Crystal record: Y6Zn4GaSn (C2/m)

Y6Zn4GaSn was derived from Y3Zn2Ga (P-3m1) by replacing 50% of the Ga by Al in an ordered pattern, then replacing Al by Sn.

The geometry is from r2SCAN (500 eV cutoff) under symmetry constraints. Values from the hybrid HSE06, PBEsol and the machine-learned potential PET-OMAD-S follow a separate relaxation.

Computing times, on virtual CPUs of a shared AMD EPYC server
Method | k-points | One run
r2SCAN | 8×8×8 | 2.7 min on 2 CPUs
PBEsol | 8×8×8 | 89 s on 2 CPUs
r2SCAN+SOC | 8×8×8 | 1.8 min on 12 CPUs
HSE06 | 8×8×8 | 2 min on 16 CPUs
PET-OMAD-S | n/a | under 1 s on 1 CPU
One run is the wall time to compute the 12-atom cell from scratch, at fixed geometry with those k-points, plus any analysis of its bands, orbitals and charges, which differs between methods.

HSE06 tends to make a metal's bands too wide and its moments too large, so a GGA is often nearer to measurement. The density of states is a broadened average over interpolated bands, and can be 20% or more from the value at the Fermi level itself.

Property | r2SCAN | HSE06 | PBEsol | PET-OMAD-S
Formation energy (eV/atom) | −0.529 | −0.535 | −0.492 | −0.502
Volume per atom (Å³) | 23.34 | 23.57 | 22.51 | 22.46
Bulk modulus (GPa) | n/a | n/a | 69 | 62
Density of states within 0.4 eV of E_F (states/eV per atom) | 0.58 | 0.47 | 0.70 | n/a
Shear modulus (GPa) | n/a | n/a | 38 | 32
Debye temperature from elasticity (K) | n/a | n/a | 293 | 269

It has no band gap in r2SCAN, and the states at the Fermi level are mainly Y d. It has none in HSE06 either.

At 0 K, r2SCAN finds no imaginary vibration at the zone centre.

The crystal is monoclinic (C2/m). Its primitive cell in fractional coordinates:
a, b, c = 5.083, 8.056, 8.07 Å; α, β, γ = 78.14°, 71.64°, 108.39°
Zn 0.3347 0.7622 0.0928
Zn 0.3309 0.2575 0.5957
Zn 0.6691 0.2425 0.9043
Zn 0.6653 0.7378 0.4072
Sn 0 0.25 0.25
Ga 0 0.75 0.75
Y 0.0034 0.9988 0.992
Y 0.9966 0.5012 0.508
Y 0.3422 0.5085 0.8241
Y 0.3241 0.9886 0.3404
Y 0.6759 0.5114 0.1596
Y 0.6578 0.9915 0.6759